Relaxed structures: Ge3Si2C

Hydrostatic pressure was applied to Ge3Si2C. The atoms and the lattice relaxed at each pressure.

Ge3Si2C (I-4m2), relaxed in LDA (GPAW):
{"group": "I-4m2", "cell": {"a": 3.667, "c": 15.727}, "sites": [["C", "2a", 0, 0, 0], ["Ge", "2d", 0, 0.5, 0.75], ["Ge", "4f", 0, 0.5, 0.0668], ["Si", "4e", 0, 0, 0.3412]]}

Ge3Si2C (I-4m2), relaxed in BEEF-vdW (VASP):
{"group": "I-4m2", "cell": {"a": 3.741, "c": 16.004}, "sites": [["C", "2a", 0, 0, 0], ["Ge", "2d", 0, 0.5, 0.75], ["Ge", "4f", 0, 0.5, 0.0682], ["Si", "4e", 0, 0, 0.3406]]}

Ge3Si2C (I-4m2), at 2.5 GPa, relaxed in r2SCAN (VASP):
{"group": "I-4m2", "cell": {"a": 3.667, "c": 15.699}, "sites": [["C", "2a", 0, 0, 0], ["Ge", "2d", 0, 0.5, 0.75], ["Ge", "4f", 0, 0.5, 0.0677], ["Si", "4e", 0, 0, 0.3408]]}

Ge3Si2C (I-4m2), at 2.5 GPa, relaxed in PBEsol (Quantum ESPRESSO):
{"group": "I-4m2", "cell": {"a": 3.656, "c": 15.68}, "sites": [["C", "2a", 0, 0, 0], ["Ge", "2d", 0, 0.5, 0.75], ["Ge", "4f", 0, 0.5, 0.0668], ["Si", "4e", 0, 0, 0.3411]]}

Ge3Si2C (I-4m2), at 2.5 GPa, relaxed in LDA (GPAW):
{"group": "I-4m2", "cell": {"a": 3.638, "c": 15.618}, "sites": [["C", "2a", 0, 0, 0], ["Ge", "2d", 0, 0.5, 0.75], ["Ge", "4f", 0, 0.5, 0.0666], ["Si", "4e", 0, 0, 0.3412]]}

Ge3Si2C (I-4m2), at 2.5 GPa, relaxed in BEEF-vdW (VASP):
{"group": "I-4m2", "cell": {"a": 3.706, "c": 15.863}, "sites": [["C", "2a", 0, 0, 0], ["Ge", "2d", 0, 0.5, 0.75], ["Ge", "4f", 0, 0.5, 0.0679], ["Si", "4e", 0, 0, 0.3407]]}

Ge3Si2C (I-4m2), at 5 GPa, relaxed in r2SCAN (VASP):
{"group": "I-4m2", "cell": {"a": 3.64, "c": 15.596}, "sites": [["C", "2a", 0, 0, 0], ["Ge", "2d", 0, 0.5, 0.75], ["Ge", "4f", 0, 0.5, 0.0675], ["Si", "4e", 0, 0, 0.3408]]}

Ge3Si2C (I-4m2), at 5 GPa, relaxed in PBEsol (Quantum ESPRESSO):
{"group": "I-4m2", "cell": {"a": 3.629, "c": 15.572}, "sites": [["C", "2a", 0, 0, 0], ["Ge", "2d", 0, 0.5, 0.75], ["Ge", "4f", 0, 0.5, 0.0666], ["Si", "4e", 0, 0, 0.3412]]}

Ge3Si2C (I-4m2), at 5 GPa, relaxed in LDA (GPAW):
{"group": "I-4m2", "cell": {"a": 3.612, "c": 15.52}, "sites": [["C", "2a", 0, 0, 0], ["Ge", "2d", 0, 0.5, 0.75], ["Ge", "4f", 0, 0.5, 0.0664], ["Si", "4e", 0, 0, 0.3413]]}

Ge3Si2C (I-4m2), at 5 GPa, relaxed in BEEF-vdW (VASP):
{"group": "I-4m2", "cell": {"a": 3.676, "c": 15.742}, "sites": [["C", "2a", 0, 0, 0], ["Ge", "2d", 0, 0.5, 0.75], ["Ge", "4f", 0, 0.5, 0.0676], ["Si", "4e", 0, 0, 0.3408]]}

Ge3Si2C (I-4m2), at 10 GPa, relaxed in r2SCAN (VASP):
{"group": "I-4m2", "cell": {"a": 3.593, "c": 15.416}, "sites": [["C", "2a", 0, 0, 0], ["Ge", "2d", 0, 0.5, 0.75], ["Ge", "4f", 0, 0.5, 0.067], ["Si", "4e", 0, 0, 0.3409]]}

Ge3Si2C (I-4m2), at 10 GPa, relaxed in PBEsol (Quantum ESPRESSO):
{"group": "I-4m2", "cell": {"a": 3.58, "c": 15.392}, "sites": [["C", "2a", 0, 0, 0], ["Ge", "2d", 0, 0.5, 0.75], ["Ge", "4f", 0, 0.5, 0.0662], ["Si", "4e", 0, 0, 0.3413]]}

Ge3Si2C (I-4m2), at 10 GPa, relaxed in LDA (GPAW):
{"group": "I-4m2", "cell": {"a": 3.567, "c": 15.347}, "sites": [["C", "2a", 0, 0, 0], ["Ge", "2d", 0, 0.5, 0.75], ["Ge", "4f", 0, 0.5, 0.0661], ["Si", "4e", 0, 0, 0.3414]]}

Ge3Si2C (I-4m2), at 10 GPa, relaxed in BEEF-vdW (VASP):
{"group": "I-4m2", "cell": {"a": 3.622, "c": 15.543}, "sites": [["C", "2a", 0, 0, 0], ["Ge", "2d", 0, 0.5, 0.75], ["Ge", "4f", 0, 0.5, 0.0672], ["Si", "4e", 0, 0, 0.3409]]}
